Relaxed structures: Nb5N6

Biaxial strain was applied to Nb5N6 in the (10-10) plane. Positive strain is tensile. The atoms and the rest of the lattice relaxed, so that the only stress is the imposed one.

Nb5N6 (P63/mcm), -0.8% biaxial strain in the (10-10) plane, relaxed in PBE (VASP):
{"group": "Cmcm", "cell": {"a": 9.099, "b": 5.183, "c": 10.321}, "sites": [["N", "8f", 0, 0.3385, 0.1221], ["N", "16h", 0.1697, 0.1688, 0.6222], ["Nb", "4c", 0, 0.324, 0.75], ["Nb", "8e", 0.1657, 0.5, 0], ["Nb", "8g", 0.1624, 0.1632, 0.25]]}

Nb5N6 (P63/mcm), -1.6% biaxial strain in the (10-10) plane, relaxed in PBE (VASP):
{"group": "Cmcm", "cell": {"a": 9.153, "b": 5.141, "c": 10.238}, "sites": [["N", "8f", 0, 0.3375, 0.1218], ["N", "16h", 0.1695, 0.1676, 0.6218], ["Nb", "4c", 0, 0.3229, 0.75], ["Nb", "8e", 0.1647, 0.5, 0], ["Nb", "8g", 0.1624, 0.1644, 0.25]]}

Nb5N6 (P63/mcm), -2.4% biaxial strain in the (10-10) plane, relaxed in PBE (VASP):
{"group": "Cmcm", "cell": {"a": 9.211, "b": 5.099, "c": 10.155}, "sites": [["N", "8f", 0, 0.3365, 0.1214], ["N", "16h", 0.1693, 0.1664, 0.6215], ["Nb", "4c", 0, 0.3217, 0.75], ["Nb", "8e", 0.1637, 0.5, 0], ["Nb", "8g", 0.1625, 0.1658, 0.25]]}

Nb5N6 (P63/mcm), -2.4% biaxial strain in the (10-10) plane, other dimensions held, relaxed in PBE (VASP):
{"group": "Cmcm", "cell": {"a": 9.049, "b": 5.099, "c": 10.155}, "sites": [["N", "8f", 0, 0.3354, 0.1213], ["N", "16h", 0.1681, 0.1662, 0.6213], ["Nb", "4c", 0, 0.3233, 0.75], ["Nb", "8e", 0.1651, 0.5, 0], ["Nb", "8g", 0.1628, 0.1651, 0.25]]}
